Mo4Co2NiPt (Pmm2)

Mo4Co2NiPt was derived from Mo2CoNi (Pmm2) by making a 2 + 2 superlattice of Ni and Cu (001) planes (on the ordered crystal's own axes), then replacing Cu by Pt.

Structure relaxed by r2SCAN in our DFT code. Also run on that structure: the hybrid HSE06 (our DFT code). Relaxed separately: PBEsol (our DFT code).

Computing times, on virtual CPUs of a shared AMD EPYC server
Method | k-points | One run
r2SCAN (our DFT code) | 13×8×2 | 2.8 min on 2 CPUs
r2SCAN (VASP) | 13×8×2 | not given
PBEsol (our DFT code) | 13×8×2 | 2.9 min on 1 CPU
r2SCAN+rVV10 (our DFT code) | 13×8×2 | 1.7 min on 2 CPUs
HSE06 (our DFT code) | 12×8×2 | 2.7 min on 12 CPUs
One run is the wall time to compute the 16-atom cell from scratch, at fixed geometry with those k-points, plus any analysis of its bands, orbitals and charges, which differs between methods.

The properties listed below are for a state with no moment on Co or Ni. HSE06 tends to make a metal's bands too wide and its moments too large, so a GGA is often nearer to measurement. The density of states is a broadened average over interpolated bands, and can be 20% or more from the value at the Fermi level itself.

Formation energy (eV/atom): r2SCAN gives 0.021, PBEsol gives −0.090
Volume per atom (Å³): r2SCAN gives 13.39, PBEsol gives 13.20
Bulk modulus (GPa): PBEsol gives 284
Density of states within 0.4 eV of E_F (states/eV per atom): r2SCAN gives 0.77, HSE06 gives 0.53, PBEsol gives 0.82

It has no band gap in r2SCAN, and the states at the Fermi level are mainly Mo d and Co d. It has none in HSE06 either. The force field EAM has no result, as it relaxes the crystal to another structure.

At 0 K, PBEsol finds no imaginary vibration at the zone centre. In r2SCAN it is unstable against its elements.

Orthorhombic, Pmm2 (No. 25), with a = 2.659 Å, b = 4.293 Å, c = 18.770 Å
Co 1c (1/2, 0, 0.1210), 1c (1/2, 0, 0.3782), 1c (1/2, 0, 0.6345), 1c (1/2, 0, 0.8774)
Pt 1d (1/2, 1/2, 0.2056), 1d (1/2, 1/2, 0.4633)
Ni 1d (1/2, 1/2, 0.7144), 1d (1/2, 1/2, 0.9567)
Mo 1a (0, 0, 0.2528), 1a (0, 0, 0.5097), 1a (0, 0, 0.7519), 1a (0, 0, 0.9950), 1b (0, 1/2, 0.0801), 1b (0, 1/2, 0.3385), 1b (0, 1/2, 0.5979), 1b (0, 1/2, 0.8394)